Ir3PtB8 (Fmm2)

Ir3PtB8 was derived from IrB2 (Pmmn) by replacing 25% of the Ir by Pt in an ordered pattern.

The geometry is from r2SCAN (VASP, 520 eV cutoff) under symmetry constraints. Single-point runs followed with RPA@r2SCAN (VASP). Values from the machine-learned potential PET-OMAD-S follow a separate relaxation.

Computing times, on virtual CPUs of a shared Intel Xeon server
Method | k-points | One run
r2SCAN (VASP) | 7×7×7 | not given
r2SCAN (GPAW) | 7×7×7 | 3 min on 8 CPUs
RPA@r2SCAN (VASP) | n/a | not given
PET-OMAD-S | n/a | under 1 s on 1 CPU
One run is the wall time to compute the 12-atom cell from scratch, at fixed geometry with those k-points, plus any analysis of its bands, orbitals and charges, which differs between methods. The RPA's time for a cell covers about twenty starts of its program, on the primitive cell and several k-meshes, which count as one run.

The RPA's numerical error is about 5 meV per atom in a crystal with a clear gap and 15 in one without, or at times three times that, so it doesn't resolve smaller differences. The density of states is a broadened average over interpolated bands, and can be 20% or more from the value at the Fermi level itself.

Formation energy (eV/atom): r2SCAN gives −0.029, RPA@r2SCAN gives 0.028, PET-OMAD-S gives −0.072
Volume per atom (Å³): r2SCAN gives 9.70, PET-OMAD-S gives 9.46
Bulk modulus (GPa): PET-OMAD-S gives 276
Density of states within 0.4 eV of E_F (states/eV per atom): r2SCAN gives 0.28

It has no band gap in r2SCAN.

At 0 K, PET-OMAD-S finds no imaginary vibration at the zone centre. Its r2SCAN energy of mixing from IrB2 and PtB2 in the Pmmn structure is +9 meV/atom. In RPA@r2SCAN (VASP), at the r2SCAN geometry, this crystal's energy of mixing from IrB2 and PtB2 in the Pmmn structure is 5.0 meV/atom.

The crystal is orthorhombic (Fmm2). Its primitive cell in fractional coordinates:
a, b, c = 5.116, 5.116, 5.56 Å; α, β, γ = 69.62°, 110.38°, 75.93°
B 0.27 0.072 0.6981
B 0.7731 0.5758 0.6973
B 0.7349 0.9185 0.8064
B 0.225 0.4284 0.8064
B 0.072 0.27 0.3019
B 0.5758 0.7731 0.3027
B 0.4284 0.225 0.1936
B 0.9185 0.7349 0.1936
Pt 0.4164 0.4164 0.5
Ir 0.9171 0.9171 0.5
Ir 0.5844 0.5844 0
Ir 0.0844 0.0844 0